Relaxed structures: Na2H4AlO4Cl

One point defect at a time was put into Na2H4AlO4Cl: Al-on-Na antisite; Na-on-Al antisite; Cl vacancy. The perfect cell has 48 atoms. Its lattice was held, and the atoms relaxed.

Na2H4AlO4Cl (P4/nmm), relaxed in r2SCAN:
{"group": "P4/nmm", "origin": 2, "cell": {"a": 7.509, "c": 4.999}, "sites": [["Al", "2b", 0.25, 0.75, 0.5], ["Cl", "2c", 0.25, 0.25, 0.2647], ["H", "8i", 0.0424, 0.25, 0.6073], ["Na", "4d", 0, 0, 0], ["O", "8i", 0.0641, 0.75, 0.2836]]}

Na2H4AlO4Cl (P4/nmm), relaxed in r2SCAN+D4:
{"group": "P4/nmm", "origin": 2, "cell": {"a": 7.478, "c": 4.981}, "sites": [["Al", "2b", 0.25, 0.75, 0.5], ["Cl", "2c", 0.25, 0.25, 0.2634], ["H", "8i", 0.0433, 0.25, 0.6073], ["Na", "4d", 0, 0, 0], ["O", "8i", 0.0635, 0.75, 0.283]]}

A neutral Al-on-Na antisite in Na2H4AlO4Cl (P4/nmm), 48-atom cell, relaxed in r2SCAN (doubtful: the cell's symmetry or starting geometry may have kept it from a lower structure):
{"group": "C2/m", "cell": {"a": 14.586, "b": 10.62, "c": 9.999, "beta": 133.27}, "sites": [["Al", "2c", 0, 0, 0.5], ["Al", "8j", 0.0187, 0.2414, 0.2801], ["Cl", "4i", 0.2113, 0, 0.6321], ["Cl", "4i", 0.2312, 0, 0.0815], ["H", "8j", 0.1226, 0.0907, 0.8015], ["H", "8j", 0.1413, 0.3848, 0.9222], ["H", "8j", 0.1475, 0.4027, 0.4723], ["H", "8j", 0.1628, 0.1, 0.3422], ["Na", "2a", 0, 0, 0], ["Na", "2b", 0, 0.5, 0], ["Na", "2d", 0, 0.5, 0.5], ["Na", "8j", 0.2404, 0.2442, 0.2274], ["O", "8j", 0.0549, 0.1276, 0.6803], ["O", "8j", 0.0943, 0.3241, 0.9278], ["O", "8j", 0.1004, 0.1555, 0.2395], ["O", "8j", 0.1011, 0.3372, 0.4756]]}

A neutral Al-on-Na antisite in Na2H4AlO4Cl (P4/nmm), 48-atom cell, relaxed in PBEsol (doubtful: the cell's symmetry or starting geometry may have kept it from a lower structure):
{"group": "C2/m", "cell": {"a": 14.568, "b": 10.683, "c": 9.904, "beta": 132.83}, "sites": [["Al", "2c", 0, 0, 0.5], ["Al", "8j", 0.0166, 0.2416, 0.2784], ["Cl", "4i", 0.207, 0, 0.6161], ["Cl", "4i", 0.2308, 0, 0.0711], ["H", "8j", 0.1239, 0.0891, 0.806], ["H", "8j", 0.1434, 0.3851, 0.9234], ["H", "8j", 0.1474, 0.402, 0.4681], ["H", "8j", 0.1604, 0.0998, 0.3464], ["Na", "2a", 0, 0, 0], ["Na", "2b", 0, 0.5, 0], ["Na", "2d", 0, 0.5, 0.5], ["Na", "8j", 0.2406, 0.2462, 0.2302], ["O", "8j", 0.0582, 0.1279, 0.6824], ["O", "8j", 0.0954, 0.3247, 0.9301], ["O", "8j", 0.0999, 0.1548, 0.2397], ["O", "8j", 0.1008, 0.3384, 0.4752]]}

A neutral Al-on-Na antisite in Na2H4AlO4Cl (P4/nmm), 48-atom cell, relaxed in r2SCAN+D4 (doubtful: the cell's symmetry or starting geometry may have kept it from a lower structure):
{"group": "C2/m", "cell": {"a": 14.529, "b": 10.575, "c": 9.962, "beta": 133.29}, "sites": [["Al", "2c", 0, 0, 0.5], ["Al", "8j", 0.0189, 0.242, 0.2799], ["Cl", "4i", 0.2117, 0, 0.6316], ["Cl", "4i", 0.2315, 0, 0.0827], ["H", "8j", 0.1232, 0.0908, 0.8029], ["H", "8j", 0.1412, 0.3863, 0.9224], ["H", "8j", 0.1483, 0.4037, 0.4737], ["H", "8j", 0.1634, 0.0998, 0.3418], ["Na", "2a", 0, 0, 0], ["Na", "2b", 0, 0.5, 0], ["Na", "2d", 0, 0.5, 0.5], ["Na", "8j", 0.241, 0.2448, 0.2274], ["O", "8j", 0.0556, 0.128, 0.6812], ["O", "8j", 0.0939, 0.3257, 0.9283], ["O", "8j", 0.1005, 0.1556, 0.2389], ["O", "8j", 0.1015, 0.3376, 0.4764]]}

A neutral Na-on-Al antisite in Na2H4AlO4Cl (P4/nmm), 48-atom cell, spin-polarized, relaxed in r2SCAN:
{"group": "I-42m", "cell": {"a": 10.62, "c": 9.999}, "sites": [["Al", "2a", 0, 0, 0], ["Al", "4c", 0, 0.5, 0], ["Cl", "8i", 0.2493, 0.2493, 0.6208], ["H", "8i", 0.1463, 0.1463, 0.9497], ["H", "8i", 0.165, 0.165, 0.4297], ["H", "16j", 0.1423, 0.3511, 0.4449], ["Na", "2b", 0, 0, 0.5], ["Na", "16j", 0.0052, 0.2546, 0.7534], ["O", "8i", 0.0938, 0.0938, 0.8934], ["O", "8i", 0.1162, 0.1162, 0.3662], ["O", "16j", 0.0916, 0.4074, 0.3914]]}

A neutral Na-on-Al antisite in Na2H4AlO4Cl (P4/nmm), 48-atom cell, spin-polarized, relaxed in PBEsol:
{"group": "I-42m", "cell": {"a": 10.683, "c": 9.904}, "sites": [["Al", "2a", 0, 0, 0], ["Al", "4c", 0, 0.5, 0], ["Cl", "8i", 0.2494, 0.2494, 0.1127], ["H", "8i", 0.1464, 0.1464, 0.9524], ["H", "8i", 0.1672, 0.1672, 0.43], ["H", "16j", 0.143, 0.3514, 0.448], ["Na", "2b", 0, 0, 0.5], ["Na", "16j", 0.0055, 0.2542, 0.7528], ["O", "8i", 0.0942, 0.0942, 0.8929], ["O", "8i", 0.1174, 0.1174, 0.366], ["O", "16j", 0.0922, 0.407, 0.3911]]}

A neutral Na-on-Al antisite in Na2H4AlO4Cl (P4/nmm), 48-atom cell, spin-polarized, relaxed in r2SCAN+D4:
{"group": "I-42m", "cell": {"a": 10.575, "c": 9.962}, "sites": [["Al", "2a", 0, 0, 0], ["Al", "4c", 0, 0.5, 0], ["Cl", "8i", 0.2495, 0.2495, 0.6212], ["H", "8i", 0.1468, 0.1468, 0.9497], ["H", "8i", 0.1653, 0.1653, 0.4297], ["H", "16j", 0.1428, 0.3507, 0.4449], ["Na", "2b", 0, 0, 0.5], ["Na", "16j", 0.0054, 0.2545, 0.7533], ["O", "8i", 0.0942, 0.0942, 0.8932], ["O", "8i", 0.1162, 0.1162, 0.3662], ["O", "16j", 0.0919, 0.4071, 0.3911]]}

A neutral Cl vacancy in Na2H4AlO4Cl (P4/nmm), 48-atom cell, spin-polarized, relaxed in r2SCAN:
{"group": "I4mm", "cell": {"a": 10.62, "c": 9.999}, "sites": [["Al", "8c", 0.2494, 0.2494, 0.4998], ["Cl", "2a", 0, 0, 0.8848], ["Cl", "4b", 0, 0.5, 0.1176], ["H", "8c", 0.1014, 0.1014, 0.5548], ["H", "8c", 0.1045, 0.1045, 0.0541], ["H", "16e", 0.1034, 0.3957, 0.9461], ["Na", "8d", 0, 0.2476, 0.7497], ["Na", "8d", 0, 0.2567, 0.2469], ["O", "8c", 0.1564, 0.1564, 0.6074], ["O", "8c", 0.1576, 0.1576, 0.109], ["O", "16e", 0.1562, 0.3422, 0.8914]]}

A neutral Cl vacancy in Na2H4AlO4Cl (P4/nmm), 48-atom cell, spin-polarized, relaxed in PBEsol:
{"group": "I4mm", "cell": {"a": 10.683, "c": 9.904}, "sites": [["Al", "8c", 0.2489, 0.2489, 0.4995], ["Cl", "2a", 0, 0, 0.8954], ["Cl", "4b", 0, 0.5, 0.1074], ["H", "8c", 0.1008, 0.1008, 0.5545], ["H", "8c", 0.1046, 0.1046, 0.0515], ["H", "16e", 0.1036, 0.3962, 0.4488], ["Na", "8d", 0, 0.2484, 0.7507], ["Na", "8d", 0, 0.2565, 0.246], ["O", "8c", 0.1558, 0.1558, 0.6086], ["O", "8c", 0.1577, 0.1577, 0.1092], ["O", "16e", 0.1563, 0.3432, 0.8909]]}

A neutral Cl vacancy in Na2H4AlO4Cl (P4/nmm), 48-atom cell, spin-polarized, relaxed in r2SCAN+D4:
{"group": "I4mm", "cell": {"a": 10.575, "c": 9.962}, "sites": [["Al", "8c", 0.2494, 0.2494, 0.4998], ["Cl", "2a", 0, 0, 0.8845], ["Cl", "4b", 0, 0.5, 0.1181], ["H", "8c", 0.1009, 0.1009, 0.5543], ["H", "8c", 0.104, 0.104, 0.0541], ["H", "16e", 0.1028, 0.3961, 0.9461], ["Na", "8d", 0, 0.2477, 0.7496], ["Na", "8d", 0, 0.2563, 0.2473], ["O", "8c", 0.156, 0.156, 0.6075], ["O", "8c", 0.1573, 0.1573, 0.1095], ["O", "16e", 0.1559, 0.3424, 0.8911]]}
